Relaxed structures: NbW2Mo

A uniaxial stress strained NbW2Mo along [100]. Positive strain is tensile. Indices refer to the conventional cell of the ordered crystal (Pm). The atoms and the rest of the lattice relaxed, so that the only stress is the imposed one.

NbW2Mo (Pm), relaxed in PBE (VASP):
{"group": "Pm", "cell": {"a": 2.773, "b": 4.527, "c": 5.325, "beta": 99.95}, "sites": [["Mo", "1b", 0.7499, 0.5, 0.2488], ["Nb", "1a", 0.5038, 0, 0.4993], ["W", "1a", 0.9975, 0, 0.9991], ["W", "1b", 0.2488, 0.5, 0.7528]]}

NbW2Mo (Pm), -0.75% uniaxial strain along [100], relaxed in r2SCAN (VASP):
{"group": "Pm", "cell": {"a": 2.742, "b": 4.524, "c": 5.322, "beta": 99.82}, "sites": [["Mo", "1b", 0.7499, 0.5, 0.2487], ["Nb", "1a", 0.5042, 0, 0.4993], ["W", "1a", 0.9972, 0, 0.999], ["W", "1b", 0.2487, 0.5, 0.753]]}

NbW2Mo (Pm), -0.75% uniaxial strain along [100], relaxed in PBE (VASP):
{"group": "Pm", "cell": {"a": 2.752, "b": 4.538, "c": 5.337, "beta": 99.85}, "sites": [["Mo", "1b", 0.7498, 0.5, 0.2488], ["Nb", "1a", 0.5039, 0, 0.4993], ["W", "1a", 0.9973, 0, 0.9991], ["W", "1b", 0.249, 0.5, 0.7528]]}

NbW2Mo (Pm), +0.75% uniaxial strain along [100], relaxed in r2SCAN (VASP):
{"group": "Pm", "cell": {"a": 2.784, "b": 4.5, "c": 5.298, "beta": 100.01}, "sites": [["Mo", "1b", 0.7502, 0.5, 0.2487], ["Nb", "1a", 0.504, 0, 0.4993], ["W", "1a", 0.9975, 0, 0.999], ["W", "1b", 0.2483, 0.5, 0.753]]}

NbW2Mo (Pm), +0.75% uniaxial strain along [100], relaxed in PBE (VASP):
{"group": "Pm", "cell": {"a": 2.793, "b": 4.516, "c": 5.312, "beta": 100.05}, "sites": [["Mo", "1b", 0.75, 0.5, 0.2488], ["Nb", "1a", 0.5038, 0, 0.4993], ["W", "1a", 0.9976, 0, 0.9991], ["W", "1b", 0.2486, 0.5, 0.7528]]}

NbW2Mo (Pm), +1.5% uniaxial strain along [100], relaxed in r2SCAN (VASP):
{"group": "Pm", "cell": {"a": 2.805, "b": 4.489, "c": 5.286, "beta": 100.11}, "sites": [["Mo", "1b", 0.7503, 0.5, 0.2487], ["Nb", "1a", 0.5039, 0, 0.4993], ["W", "1a", 0.9976, 0, 0.999], ["W", "1b", 0.2482, 0.5, 0.753]]}

NbW2Mo (Pm), +1.5% uniaxial strain along [100], relaxed in PBE (VASP):
{"group": "Pm", "cell": {"a": 2.814, "b": 4.505, "c": 5.301, "beta": 100.15}, "sites": [["Mo", "1b", 0.7502, 0.5, 0.2488], ["Nb", "1a", 0.5037, 0, 0.4993], ["W", "1a", 0.9977, 0, 0.9991], ["W", "1b", 0.2484, 0.5, 0.7528]]}

NbW2Mo (Pm), +1.5% uniaxial strain along [100], other dimensions held, relaxed in r2SCAN (VASP):
{"group": "Pm", "cell": {"a": 2.805, "b": 4.512, "c": 5.312, "beta": 100.06}, "sites": [["Mo", "1b", 0.7504, 0.5, 0.2485], ["Nb", "1a", 0.504, 0, 0.4994], ["W", "1a", 0.9976, 0, 0.9989], ["W", "1b", 0.248, 0.5, 0.7532]]}

NbW2Mo (Pm), +1.5% uniaxial strain along [100], other dimensions held, relaxed in PBE (VASP):
{"group": "Pm", "cell": {"a": 2.814, "b": 4.527, "c": 5.327, "beta": 100.09}, "sites": [["Mo", "1b", 0.7502, 0.5, 0.2487], ["Nb", "1a", 0.5037, 0, 0.4994], ["W", "1a", 0.9977, 0, 0.999], ["W", "1b", 0.2484, 0.5, 0.753]]}
